Relaxed structures: ScTi3N4

The amount of Nb in ScTi3N4 was varied, by putting it in place of one Ti atom (site 1 of 2) in cells of 32 and 16 atoms. In each cell the atoms and the lattice relaxed.

Nb substituting for Ti (site 1 of 2) in ScTi3N4 (R-3m), 8.33% Nb, relaxed in PBEsol (Quantum ESPRESSO):
{"group": "R3m", "cell": {"a": 6.044, "c": 29.612}, "sites": [["N", "3a", 0, 0, 0.126], ["N", "3a", 0, 0, 0.3783], ["N", "3a", 0, 0, 0.6217], ["N", "3a", 0, 0, 0.874], ["N", "9b", 0.0072, 0.5036, 0.1269], ["N", "9b", 0.1668, 0.3335, 0.9548], ["N", "9b", 0.1668, 0.3335, 0.2075], ["N", "9b", 0.1684, 0.3368, 0.7109], ["Nb", "3a", 0, 0, 0.7528], ["Sc", "3a", 0, 0, 0.9998], ["Sc", "9b", 0.0006, 0.5003, 0.9995], ["Ti", "3a", 0, 0, 0.2478], ["Ti", "3a", 0, 0, 0.4999], ["Ti", "9b", 0.0005, 0.5002, 0.7521], ["Ti", "9b", 0.167, 0.3339, 0.8336], ["Ti", "9b", 0.167, 0.334, 0.5811]]}

Nb substituting for Ti (site 1 of 2) in ScTi3N4 (R-3m), 16.7% Nb, relaxed in PBEsol (Quantum ESPRESSO):
16
Lattice="1.5113 2.6177 0 -1.5113 2.6177 0 1.5113 -0.8726 19.8712" pbc="T T T"
N 0 1.745 1.297
Ti 0 3.49 2.494
N 1.511 2.618 3.698
Ti 0 1.745 4.892
N 0 3.49 6.068
Nb 1.511 2.618 7.394
N 0 1.745 8.701
Sc 1.511 0.873 10.017
N 1.511 2.618 11.337
Ti 0 1.745 12.543
N 1.511 0.873 13.731
Ti 1.511 2.618 14.927
N 0 1.745 16.128
Ti 1.511 0.873 17.32
N 1.511 2.618 18.517
Sc 0 1.745 19.843
